Relaxed structures: In2Ga4Te5Se

In In2Ga4Te5Se, a fraction x of the Ga atoms was replaced by Al. Every composition used one cell of 12 atoms with 4 of these sites, and the atoms and the lattice relaxed.

In2AlGa3Te5Se (Cm), relaxed in rev-vdW-DF2 (VASP):
{"group": "Cm", "cell": {"a": 17.593, "b": 4.152, "c": 10.623, "beta": 102.93}, "sites": [["Al", "2a", 0.1281, 0, 0.4275], ["Ga", "2a", 0.2573, 0.5, 0.6948], ["Ga", "2a", 0.3612, 0.5, 0.5724], ["Ga", "2a", 0.431, 0, 0.9062], ["In", "2a", 0.0656, 0.5, 0.0749], ["In", "2a", 0.2483, 0, 0.3152], ["Se", "2a", 0.3492, 0.5, 0.3365], ["Te", "2a", 0.0352, 0.5, 0.3367], ["Te", "2a", 0.1566, 0, 0.6841], ["Te", "2a", 0.1716, 0, 0.0456], ["Te", "2a", 0.3391, 0.5, 0.9422], ["Te", "2a", 0.4568, 0, 0.6638]]}

In2AlGa3Te5Se (Cm), relaxed in r2SCAN+D3(BJ) (VASP):
{"group": "Cm", "cell": {"a": 17.772, "b": 4.112, "c": 10.682, "beta": 104.46}, "sites": [["Al", "2a", 0.1294, 0, 0.4255], ["Ga", "2a", 0.2585, 0.5, 0.6926], ["Ga", "2a", 0.3598, 0.5, 0.5747], ["Ga", "2a", 0.4316, 0, 0.9056], ["In", "2a", 0.0652, 0.5, 0.0753], ["In", "2a", 0.2471, 0, 0.3173], ["Se", "2a", 0.3462, 0.5, 0.3421], ["Te", "2a", 0.0374, 0.5, 0.3332], ["Te", "2a", 0.1598, 0, 0.6799], ["Te", "2a", 0.1692, 0, 0.0491], ["Te", "2a", 0.3416, 0.5, 0.9381], ["Te", "2a", 0.4542, 0, 0.6667]]}

In2Al2Ga2Te5Se (Cm), relaxed in rev-vdW-DF2 (VASP):
{"group": "Cm", "cell": {"a": 17.682, "b": 4.146, "c": 10.638, "beta": 102.81}, "sites": [["Al", "2a", 0.1289, 0, 0.4283], ["Al", "2a", 0.4291, 0, 0.9027], ["Ga", "2a", 0.2567, 0.5, 0.6938], ["Ga", "2a", 0.3603, 0.5, 0.5717], ["In", "2a", 0.0649, 0.5, 0.0728], ["In", "2a", 0.2486, 0, 0.3161], ["Se", "2a", 0.3496, 0.5, 0.3374], ["Te", "2a", 0.037, 0.5, 0.3377], ["Te", "2a", 0.1569, 0, 0.6853], ["Te", "2a", 0.1723, 0, 0.0485], ["Te", "2a", 0.3397, 0.5, 0.942], ["Te", "2a", 0.4562, 0, 0.6638]]}

In2Al2Ga2Te5Se (Cm), relaxed in r2SCAN+D3(BJ) (VASP):
{"group": "Cm", "cell": {"a": 17.844, "b": 4.11, "c": 10.695, "beta": 104.17}, "sites": [["Al", "2a", 0.13, 0, 0.4264], ["Al", "2a", 0.4295, 0, 0.9022], ["Ga", "2a", 0.258, 0.5, 0.6919], ["Ga", "2a", 0.3591, 0.5, 0.5738], ["In", "2a", 0.0647, 0.5, 0.0733], ["In", "2a", 0.2474, 0, 0.3179], ["Se", "2a", 0.3466, 0.5, 0.3426], ["Te", "2a", 0.0391, 0.5, 0.3348], ["Te", "2a", 0.1601, 0, 0.681], ["Te", "2a", 0.1702, 0, 0.0517], ["Te", "2a", 0.3416, 0.5, 0.9382], ["Te", "2a", 0.4537, 0, 0.6661]]}

In2Al3GaTe5Se (Cm), relaxed in rev-vdW-DF2 (VASP):
{"group": "Cm", "cell": {"a": 17.764, "b": 4.141, "c": 10.65, "beta": 103.31}, "sites": [["Al", "2a", 0.1284, 0, 0.4315], ["Al", "2a", 0.3631, 0.5, 0.5682], ["Al", "2a", 0.4282, 0, 0.904], ["Ga", "2a", 0.2569, 0.5, 0.6877], ["In", "2a", 0.065, 0.5, 0.0725], ["In", "2a", 0.2472, 0, 0.319], ["Se", "2a", 0.349, 0.5, 0.3372], ["Te", "2a", 0.0372, 0.5, 0.337], ["Te", "2a", 0.1573, 0, 0.6874], ["Te", "2a", 0.1725, 0, 0.0504], ["Te", "2a", 0.3392, 0.5, 0.9405], ["Te", "2a", 0.456, 0, 0.6647]]}

In2Al3GaTe5Se (Cm), relaxed in r2SCAN+D3(BJ) (VASP):
{"group": "Cm", "cell": {"a": 17.918, "b": 4.11, "c": 10.71, "beta": 104.6}, "sites": [["Al", "2a", 0.1297, 0, 0.4294], ["Al", "2a", 0.362, 0.5, 0.5704], ["Al", "2a", 0.4286, 0, 0.9036], ["Ga", "2a", 0.2579, 0.5, 0.6863], ["In", "2a", 0.0647, 0.5, 0.0734], ["In", "2a", 0.2462, 0, 0.3202], ["Se", "2a", 0.346, 0.5, 0.342], ["Te", "2a", 0.0395, 0.5, 0.3344], ["Te", "2a", 0.1602, 0, 0.6829], ["Te", "2a", 0.1702, 0, 0.0534], ["Te", "2a", 0.3411, 0.5, 0.9368], ["Te", "2a", 0.4539, 0, 0.6673]]}

In2Al4Te5Se (Cm), relaxed in rev-vdW-DF2 (VASP):
{"group": "Cm", "cell": {"a": 17.816, "b": 4.14, "c": 10.659, "beta": 103.67}, "sites": [["Al", "2a", 0.1307, 0, 0.4302], ["Al", "2a", 0.2548, 0.5, 0.6945], ["Al", "2a", 0.3602, 0.5, 0.5678], ["Al", "2a", 0.4285, 0, 0.901], ["In", "2a", 0.0647, 0.5, 0.0724], ["In", "2a", 0.2491, 0, 0.3181], ["Se", "2a", 0.35, 0.5, 0.3365], ["Te", "2a", 0.0389, 0.5, 0.3373], ["Te", "2a", 0.1558, 0, 0.6871], ["Te", "2a", 0.1717, 0, 0.0499], ["Te", "2a", 0.3401, 0.5, 0.9421], ["Te", "2a", 0.4554, 0, 0.6631]]}

In2Al4Te5Se (Cm), relaxed in r2SCAN+D3(BJ) (VASP):
{"group": "Cm", "cell": {"a": 17.978, "b": 4.112, "c": 10.723, "beta": 104.98}, "sites": [["Al", "2a", 0.1317, 0, 0.428], ["Al", "2a", 0.2557, 0.5, 0.6931], ["Al", "2a", 0.3594, 0.5, 0.57], ["Al", "2a", 0.4291, 0, 0.9009], ["In", "2a", 0.0647, 0.5, 0.0729], ["In", "2a", 0.2479, 0, 0.3197], ["Se", "2a", 0.3469, 0.5, 0.3413], ["Te", "2a", 0.041, 0.5, 0.3342], ["Te", "2a", 0.1583, 0, 0.6824], ["Te", "2a", 0.1697, 0, 0.0529], ["Te", "2a", 0.3423, 0.5, 0.9387], ["Te", "2a", 0.4533, 0, 0.6659]]}
